Relaxed structures: Mo2SeTe3

In Mo2SeTe3, every Mo atom was replaced by Sn, Hf or W. Each began in the structure of Mo2SeTe3, and the atoms and the lattice relaxed within its symmetry.

Sn2SeTe3 (P3m1), unstable to distortion according to a learned potential, relaxed in r2SCAN+rVV10:
{"group": "P3m1", "cell": {"a": 4.051, "c": 12.834}, "sites": [["Se", "1a", 0, 0, 0.1224], ["Sn", "1a", 0, 0, 0.752], ["Sn", "1c", "2/3", "1/3", 0.2412], ["Te", "1a", 0, 0, 0.4164], ["Te", "1c", "2/3", "1/3", 0.579], ["Te", "1c", "2/3", "1/3", 0.8891]]}

Sn2SeTe3 (P3m1), unstable to distortion according to a learned potential, relaxed in rVV10:
{"group": "P3m1", "cell": {"a": 4.153, "c": 12.994}, "sites": [["Se", "1a", 0, 0, 0.1158], ["Sn", "1a", 0, 0, 0.7583], ["Sn", "1c", "2/3", "1/3", 0.2345], ["Te", "1a", 0, 0, 0.4174], ["Te", "1c", "2/3", "1/3", 0.5787], ["Te", "1c", "2/3", "1/3", 0.8953]]}

Hf2SeTe3 (P3m1), relaxed in r2SCAN+rVV10:
{"group": "P3m1", "cell": {"a": 3.836, "c": 13.947}, "sites": [["Hf", "1a", 0, 0, 0.7549], ["Hf", "1c", "2/3", "1/3", 0.2362], ["Se", "1a", 0, 0, 0.1256], ["Te", "1a", 0, 0, 0.3731], ["Te", "1c", "2/3", "1/3", 0.6226], ["Te", "1c", "2/3", "1/3", 0.8875]]}

Hf2SeTe3 (P3m1), relaxed in rVV10:
{"group": "P3m1", "cell": {"a": 3.885, "c": 13.814}, "sites": [["Hf", "1a", 0, 0, 0.7552], ["Hf", "1c", "2/3", "1/3", 0.2357], ["Se", "1a", 0, 0, 0.1226], ["Te", "1a", 0, 0, 0.3759], ["Te", "1c", "2/3", "1/3", 0.6197], ["Te", "1c", "2/3", "1/3", 0.8909]]}

W2SeTe3 (P3m1), relaxed in r2SCAN+rVV10:
{"group": "P3m1", "cell": {"a": 3.476, "c": 13.945}, "sites": [["Se", "1a", 0, 0, 0.1253], ["Te", "1a", 0, 0, 0.3711], ["Te", "1c", "2/3", "1/3", 0.6239], ["Te", "1c", "2/3", "1/3", 0.8856], ["W", "1a", 0, 0, 0.7546], ["W", "1c", "2/3", "1/3", 0.2394]]}

Hf2SeTe3 (P3m1), held on the lattice of Mo2SeTe3, relaxed in r2SCAN+rVV10:
{"group": "P3m1", "cell": {"a": 3.48, "c": 13.906}, "sites": [["Hf", "1a", 0, 0, 0.7548], ["Hf", "1c", "2/3", "1/3", 0.2357], ["Se", "1a", 0, 0, 0.1173], ["Te", "1a", 0, 0, 0.3822], ["Te", "1c", "2/3", "1/3", 0.6121], ["Te", "1c", "2/3", "1/3", 0.8979]]}

Hf2SeTe3 (P3m1), held on the lattice of Mo2SeTe3, relaxed in rVV10:
{"group": "P3m1", "cell": {"a": 3.537, "c": 13.94}, "sites": [["Hf", "1a", 0, 0, 0.7551], ["Hf", "1c", "2/3", "1/3", 0.2352], ["Se", "1a", 0, 0, 0.1154], ["Te", "1a", 0, 0, 0.384], ["Te", "1c", "2/3", "1/3", 0.6103], ["Te", "1c", "2/3", "1/3", 0.9001]]}
